Relaxed structures: In2Ga2Al3Sb7

One point defect at a time was put into In2Ga2Al3Sb7: In-on-Al antisite (site 3 of 3); In vacancy (site 1 of 2); Ga-on-In antisite (site 1 of 2). The perfect cell has 42 atoms. Its lattice was held, and the atoms relaxed.

In2Ga2Al3Sb7 (Cm), relaxed in r2SCAN (VASP):
{"group": "Cm", "cell": {"a": 7.684, "b": 4.437, "c": 25.527, "beta": 95.76}, "sites": [["Al", "2a", 0.143, 0, 0.4286], ["Al", "2a", 0.3563, 0.5, 0.5682], ["Al", "2a", 0.4298, 0, 0.2892], ["Ga", "2a", 0.2866, 0, 0.8596], ["Ga", "2a", 0.4984, 0.5, 0.9976], ["In", "2a", 0.0714, 0.5, 0.7134], ["In", "2a", 0.214, 0.5, 0.1423], ["Sb", "2a", 0.0342, 0.5, 0.6018], ["Sb", "2a", 0.1078, 0, 0.3231], ["Sb", "2a", 0.1763, 0.5, 0.031], ["Sb", "2a", 0.2521, 0, 0.7552], ["Sb", "2a", 0.321, 0.5, 0.4626], ["Sb", "2a", 0.3948, 0, 0.1844], ["Sb", "2a", 0.4643, 0.5, 0.8929]]}

In2Ga2Al3Sb7 (started in Cm), relaxed in PBEsol (VASP) (doubtful: it relaxed to a cell whose proportions differ from the given one's by over 8%):
{"group": "R3m", "cell": {"a": 4.421, "c": 75.868}, "sites": [["Al", "3a", 0, 0, 0.1438], ["Al", "3a", 0, 0, 0.5703], ["Al", "3a", 0, 0, 0.8571], ["Ga", "3a", 0, 0, 0.0008], ["Ga", "3a", 0, 0, 0.7134], ["In", "3a", 0, 0, 0.286], ["In", "3a", 0, 0, 0.4288], ["Sb", "3a", 0, 0, 0.0357], ["Sb", "3a", 0, 0, 0.1791], ["Sb", "3a", 0, 0, 0.3231], ["Sb", "3a", 0, 0, 0.4659], ["Sb", "3a", 0, 0, 0.6053], ["Sb", "3a", 0, 0, 0.7482], ["Sb", "3a", 0, 0, 0.8923]]}

A neutral In-on-Al antisite (site 3 of 3) in In2Ga2Al3Sb7 (Cm), 42-atom cell, relaxed in r2SCAN (VASP):
42
Lattice="6.6549 -3.8422 0 6.6549 3.8422 0 -2.2183 1.2807 25.3978" pbc="T T T"
Sb 4.435 -2.55 0.756
Sb 2.207 1.276 0.756
Sb 6.663 1.276 0.758
In 4.436 -2.53 3.577
In 2.191 1.266 3.577
In 6.681 1.266 3.579
Sb 4.436 2.562 4.539
Sb 2.218 -1.28 4.685
Sb 6.654 -1.281 4.685
In 4.436 2.562 7.335
Al 2.218 -1.28 7.351
Al 6.655 -1.281 7.351
Sb 4.437 -0.104 8.258
Sb 0.09 0.052 8.258
Sb 8.783 0.052 8.257
Al 0.013 0.007 10.925
Al 4.437 -0.015 10.925
Al 8.86 0.007 10.924
Sb 2.228 1.286 11.78
Sb 6.646 1.286 11.78
Sb 11.092 1.269 11.78
Al 2.224 1.284 14.455
Al 6.65 1.283 14.455
Al 11.092 1.274 14.455
Sb 2.219 -1.28 15.294
Sb 6.655 -1.281 15.294
Sb 4.438 2.561 15.312
In 2.22 -1.279 18.119
In 6.654 -1.283 18.119
In 4.441 2.559 18.135
Sb 0.004 0.001 19.183
Sb 4.438 -0.004 19.183
Sb 8.872 0.001 19.171
Ga 0.002 0.001 21.828
Ga 4.437 -0.002 21.828
Ga 8.872 0 21.812
Sb 2.219 1.286 22.661
Sb 6.658 1.279 22.661
Sb 11.088 1.277 22.661
Ga 2.217 1.289 25.313
Ga 6.658 1.279 25.313
Ga 11.084 1.278 25.313

A neutral In-on-Al antisite (site 3 of 3) in In2Ga2Al3Sb7 (Cm), 42-atom cell, relaxed in PBEsol (VASP) (doubtful: it relaxed to a cell whose proportions differ from the given one's by over 8%):
42
Lattice="6.6318 -3.8289 0 6.6318 3.8289 0 -2.2106 1.2763 25.2895" pbc="T T T"
Sb 4.421 -2.542 0.748
Sb 2.202 1.271 0.748
Sb 6.641 1.271 0.75
In 4.421 -2.523 3.555
In 2.185 1.261 3.555
In 6.658 1.261 3.556
Sb 4.421 2.553 4.515
Sb 2.211 -1.276 4.655
Sb 6.632 -1.277 4.655
Al 2.211 -1.276 7.313
Al 6.632 -1.276 7.313
In 4.421 2.553 7.298
Sb 4.421 -0.099 8.218
Sb 0.086 0.049 8.218
Sb 8.757 0.049 8.217
Al 0.012 0.007 10.879
Al 4.421 -0.014 10.879
Al 8.83 0.007 10.878
Sb 2.22 1.282 11.731
Sb 6.623 1.282 11.731
Sb 11.053 1.265 11.731
Al 2.216 1.28 14.4
Al 6.627 1.279 14.4
Al 11.053 1.27 14.4
Sb 2.211 -1.276 15.235
Sb 6.631 -1.277 15.235
Sb 4.422 2.552 15.255
In 2.211 -1.274 18.044
In 6.63 -1.278 18.044
In 4.424 2.551 18.061
Sb 0.004 0.001 19.103
Sb 4.422 -0.004 19.103
Sb 8.84 0.001 19.092
Ga 0.001 0.002 21.74
Ga 4.42 -0.001 21.74
Ga 8.84 0.001 21.726
Sb 2.211 1.281 22.566
Sb 6.634 1.275 22.566
Sb 11.049 1.273 22.566
Ga 2.211 1.283 25.21
Ga 6.637 1.274 25.209
Ga 11.047 1.273 25.21

A neutral In vacancy (site 1 of 2) in In2Ga2Al3Sb7 (Cm), 42-atom cell, spin-polarized, relaxed in r2SCAN (VASP):
41
Lattice="6.6549 -3.8422 0 6.6549 3.8422 0 -2.2183 1.2807 25.3978" pbc="T T T"
Sb 4.436 -2.561 0.701
Sb 2.218 1.28 0.747
Sb 6.655 1.281 0.747
In 4.435 -2.56 3.546
In 2.217 1.281 3.581
In 6.654 1.282 3.581
Sb 2.224 -1.284 4.69
Sb 6.648 -1.284 4.687
Sb 4.436 2.569 4.687
Al 2.221 -1.282 7.382
Al 6.653 -1.282 7.378
Al 4.437 2.564 7.378
Sb 0 0 8.254
Sb 4.438 0.002 8.254
Sb 8.872 -0.003 8.254
Al 0.001 0 10.966
Al 4.439 0.001 10.966
Al 8.874 -0.002 10.966
Sb 4.432 -2.559 11.831
Sb 2.22 1.273 11.834
Sb 6.663 1.284 11.834
Al 4.427 -2.556 14.554
Al 2.222 1.264 14.557
Al 6.671 1.286 14.557
Sb 2.223 -1.283 15.438
Sb 6.658 -1.283 15.384
Sb 4.44 2.56 15.384
In 6.654 -1.284 18.272
In 4.438 2.564 18.272
Sb 0.416 -0.24 19.033
Sb 4.024 -0.236 19.029
Sb 8.871 0.475 19.029
Ga 0.026 -0.015 21.678
Ga 4.403 -0.016 21.676
Ga 8.87 0.037 21.676
Sb 4.453 -2.571 22.58
Sb 2.216 1.305 22.58
Sb 6.632 1.271 22.58
Ga -2.204 1.272 25.246
Ga 2.218 1.3 25.246
Ga 6.638 1.272 25.246

A neutral In vacancy (site 1 of 2) in In2Ga2Al3Sb7 (Cm), 42-atom cell, spin-polarized, relaxed in PBEsol (VASP) (doubtful: it relaxed to a cell whose proportions differ from the given one's by over 8%):
41
Lattice="6.6318 -3.8289 0 6.6318 3.8289 0 -2.2106 1.2763 25.2895" pbc="T T T"
Sb 4.422 -2.553 0.667
Sb 2.212 1.275 0.723
Sb 6.633 1.276 0.723
In 4.419 -2.551 3.507
In 2.21 1.275 3.552
In 6.633 1.277 3.552
Sb 2.219 -1.281 4.662
Sb 6.623 -1.281 4.654
Sb 4.421 2.562 4.654
Al 6.628 -1.278 7.349
Al 4.42 2.556 7.349
Al 2.212 -1.277 7.358
Sb -0.002 0.001 8.234
Sb 4.424 0.004 8.234
Sb 8.84 -0.004 8.234
Al -0.005 0.003 10.949
Al 4.424 0.004 10.949
Al 8.84 -0.005 10.949
Sb 4.408 -2.545 11.821
Sb 2.21 1.264 11.822
Sb 6.642 1.283 11.822
Al 4.367 -2.521 14.548
Al 2.209 1.217 14.546
Al 6.683 1.307 14.546
Sb 6.631 -1.275 15.325
Sb 4.42 2.553 15.325
Sb 2.208 -1.275 15.585
In 6.632 -1.278 18.203
In 4.423 2.554 18.203
Sb 0.476 -0.275 18.888
Sb 3.952 -0.271 18.895
Sb 8.842 0.542 18.895
Ga 0.035 -0.02 21.538
Ga 4.39 -0.02 21.542
Ga 8.844 0.037 21.542
Sb 4.446 -2.567 22.442
Sb 2.212 1.301 22.442
Sb 6.612 1.263 22.442
Ga -2.191 1.265 25.111
Ga 2.211 1.297 25.111
Ga 6.614 1.266 25.111

A neutral Ga-on-In antisite (site 1 of 2) in In2Ga2Al3Sb7 (Cm), 42-atom cell, relaxed in r2SCAN (VASP):
42
Lattice="6.6549 -3.8422 0 6.6549 3.8422 0 -2.2183 1.2807 25.3978" pbc="T T T"
Sb 4.433 -2.559 0.752
Sb 2.216 1.281 0.772
Sb 6.653 1.283 0.772
In 4.435 -2.561 3.592
In 2.218 1.279 3.608
In 6.656 1.282 3.608
Sb 2.222 -1.283 4.688
Sb 6.652 -1.282 4.68
Sb 4.437 2.565 4.68
Al 2.22 -1.282 7.362
Al 6.654 -1.282 7.352
Al 4.437 2.562 7.352
Sb -0.001 0.001 8.226
Sb 4.441 0.002 8.226
Sb 8.873 -0.005 8.226
Al -0.004 0.002 10.915
Al 4.443 0.003 10.915
Al 8.874 -0.007 10.915
Sb 4.428 -2.556 11.79
Sb 2.219 1.269 11.791
Sb 6.666 1.286 11.791
Al 4.42 -2.552 14.481
Al 2.219 1.26 14.482
Al 6.674 1.291 14.482
Sb 6.656 -1.281 15.296
Sb 4.438 2.561 15.296
Sb 2.219 -1.281 15.441
Ga 2.219 -1.281 18.146
In 6.656 -1.281 18.124
In 4.438 2.561 18.124
Sb 0.095 -0.055 19.118
Sb 4.343 -0.055 19.117
Sb 8.874 0.108 19.117
Ga 0.017 -0.01 21.781
Ga 4.417 -0.011 21.78
Ga 8.874 0.022 21.78
Sb 4.447 -2.568 22.638
Sb 2.218 1.294 22.636
Sb 6.643 1.274 22.636
Ga 4.439 -2.563 25.305
Ga 2.216 1.291 25.303
Ga 6.645 1.278 25.303

A neutral Ga-on-In antisite (site 1 of 2) in In2Ga2Al3Sb7 (Cm), 42-atom cell, relaxed in PBEsol (VASP) (doubtful: it relaxed to a cell whose proportions differ from the given one's by over 8%):
42
Lattice="6.6318 -3.8289 0 6.6318 3.8289 0 -2.2106 1.2763 25.2895" pbc="T T T"
Sb 4.42 -2.552 0.746
Sb 2.21 1.276 0.767
Sb 6.632 1.277 0.767
In 4.42 -2.552 3.57
In 2.211 1.274 3.586
In 6.634 1.277 3.586
Sb 2.214 -1.278 4.66
Sb 6.629 -1.278 4.651
Sb 4.422 2.556 4.651
Al 2.212 -1.277 7.327
Al 6.63 -1.277 7.316
Al 4.421 2.554 7.316
Sb -0.003 0.002 8.188
Sb 4.424 0.003 8.188
Sb 8.841 -0.004 8.188
Al -0.006 0.003 10.869
Al 4.427 0.004 10.869
Al 8.842 -0.007 10.869
Sb 4.411 -2.546 11.741
Sb 2.21 1.265 11.742
Sb 6.642 1.282 11.742
Al 4.402 -2.541 14.424
Al 2.211 1.254 14.425
Al 6.651 1.288 14.425
Sb 6.632 -1.276 15.236
Sb 4.421 2.553 15.236
Sb 2.211 -1.276 15.384
In 6.632 -1.277 18.049
In 4.422 2.553 18.049
Ga 2.212 -1.277 18.072
Sb 0.093 -0.054 19.038
Sb 4.33 -0.054 19.037
Sb 8.843 0.106 19.037
Ga 0.017 -0.01 21.691
Ga 4.404 -0.01 21.69
Ga 8.842 0.02 21.69
Sb 4.432 -2.559 22.542
Sb 2.211 1.289 22.542
Sb 6.621 1.27 22.542
Ga 4.427 -2.556 25.2
Ga 2.21 1.285 25.2
Ga 6.624 1.273 25.2
